Relaxed structures: TaNb2V2N5

In TaNb2V2N5 at 4 GPa, every Nb atom was replaced by Cr or Hf. Each began in the structure of TaNb2V2N5, and the atoms and the lattice relaxed at 4 GPa within its symmetry.

TaCr2V2N5 (R3m), at 4 GPa, spin-polarized, relaxed in PBE (VASP) (doubtful):
{"group": "R3m", "cell": {"a": 2.985, "c": 35.652}, "sites": [["Cr", "3a", 0, 0, 0.2969], ["Cr", "3a", 0, 0, 0.8962], ["N", "3a", 0, 0, 0.2008], ["N", "3a", 0, 0, 0.4036], ["N", "3a", 0, 0, 0.5986], ["N", "3a", 0, 0, 0.8022], ["N", "3a", 0, 0, 0.9971], ["Ta", "3a", 0, 0, 0.7003], ["V", "3a", 0, 0, 0.1022], ["V", "3a", 0, 0, 0.502]]}

TaHf2V2N5 (R3m), at 4 GPa, relaxed in PBE (VASP):
{"group": "R3m", "cell": {"a": 3.09, "c": 37.101}, "sites": [["Hf", "3a", 0, 0, 0.1045], ["Hf", "3a", 0, 0, 0.699], ["N", "3a", 0, 0, 0.2009], ["N", "3a", 0, 0, 0.4022], ["N", "3a", 0, 0, 0.5948], ["N", "3a", 0, 0, 0.8064], ["N", "3a", 0, 0, 0.9965], ["Ta", "3a", 0, 0, 0.2958], ["V", "3a", 0, 0, 0.5054], ["V", "3a", 0, 0, 0.8945]]}
